Relaxed structures: HgSe

Biaxial strain was applied to HgSe in the (001) plane. Positive strain is tensile. The atoms and the rest of the lattice relaxed, so that the only stress is the imposed one.

HgSe (F-43m), relaxed in PBEsol+D3 (GPAW):
{"group": "F-43m", "cell": {"a": 6.074}, "sites": [["Hg", "4a", 0, 0, 0], ["Se", "4d", 0.25, 0.25, 0.75]]}

HgSe (F-43m), -1.2% biaxial strain in the (001) plane, relaxed in r2SCAN (VASP):
{"group": "I-4m2", "cell": {"a": 4.327, "c": 6.306}, "sites": [["Hg", "2a", 0, 0, 0], ["Se", "2c", 0, 0.5, 0.25]]}

HgSe (F-43m), -1.2% biaxial strain in the (001) plane, relaxed in PBEsol (VASP):
{"group": "I-4m2", "cell": {"a": 4.294, "c": 6.257}, "sites": [["Hg", "2a", 0, 0, 0], ["Se", "2c", 0, 0.5, 0.25]]}

HgSe (F-43m), -1.2% biaxial strain in the (001) plane, relaxed in LDA (CP2K):
{"group": "I-4m2", "cell": {"a": 4.25, "c": 6.197}, "sites": [["Hg", "2a", 0, 0, 0], ["Se", "2c", 0, 0.5, 0.25]]}

HgSe (F-43m), +1.2% biaxial strain in the (001) plane, relaxed in r2SCAN (VASP):
{"group": "I-4m2", "cell": {"a": 4.432, "c": 6.077}, "sites": [["Hg", "2a", 0, 0, 0], ["Se", "2c", 0, 0.5, 0.25]]}

HgSe (F-43m), +1.2% biaxial strain in the (001) plane, relaxed in PBEsol (VASP):
{"group": "I-4m2", "cell": {"a": 4.398, "c": 6.031}, "sites": [["Hg", "2a", 0, 0, 0], ["Se", "2c", 0, 0.5, 0.25]]}

HgSe (F-43m), +1.2% biaxial strain in the (001) plane, relaxed in LDA (CP2K):
{"group": "I-4m2", "cell": {"a": 4.353, "c": 5.969}, "sites": [["Hg", "2a", 0, 0, 0], ["Se", "2d", 0, 0.5, 0.75]]}

HgSe (F-43m), +2.4% biaxial strain in the (001) plane, relaxed in r2SCAN (VASP):
{"group": "I-4m2", "cell": {"a": 4.484, "c": 5.961}, "sites": [["Hg", "2a", 0, 0, 0], ["Se", "2d", 0, 0.5, 0.75]]}

HgSe (F-43m), +2.4% biaxial strain in the (001) plane, relaxed in PBEsol (VASP):
{"group": "I-4m2", "cell": {"a": 4.45, "c": 5.918}, "sites": [["Hg", "2a", 0, 0, 0], ["Se", "2d", 0, 0.5, 0.75]]}

HgSe (F-43m), +2.4% biaxial strain in the (001) plane, relaxed in PBEsol+D3 (GPAW):
{"group": "I-4m2", "cell": {"a": 4.398, "c": 5.828}, "sites": [["Hg", "2a", 0, 0, 0], ["Se", "2c", 0, 0.5, 0.25]]}

HgSe (F-43m), +2.4% biaxial strain in the (001) plane, relaxed in LDA (CP2K):
{"group": "I-4m2", "cell": {"a": 4.405, "c": 5.853}, "sites": [["Hg", "2a", 0, 0, 0], ["Se", "2c", 0, 0.5, 0.25]]}

HgSe (F-43m), +2.4% biaxial strain in the (001) plane, other dimensions held, relaxed in r2SCAN (VASP):
{"group": "I-4m2", "cell": {"a": 4.484, "c": 6.193}, "sites": [["Hg", "2a", 0, 0, 0], ["Se", "2d", 0, 0.5, 0.75]]}

HgSe (F-43m), +2.4% biaxial strain in the (001) plane, other dimensions held, relaxed in PBEsol (VASP):
{"group": "I-4m2", "cell": {"a": 4.45, "c": 6.146}, "sites": [["Hg", "2a", 0, 0, 0], ["Se", "2d", 0, 0.5, 0.75]]}

HgSe (F-43m), +2.4% biaxial strain in the (001) plane, other dimensions held, relaxed in LDA (CP2K):
{"group": "I-4m2", "cell": {"a": 4.405, "c": 6.083}, "sites": [["Hg", "2a", 0, 0, 0], ["Se", "2c", 0, 0.5, 0.25]]}
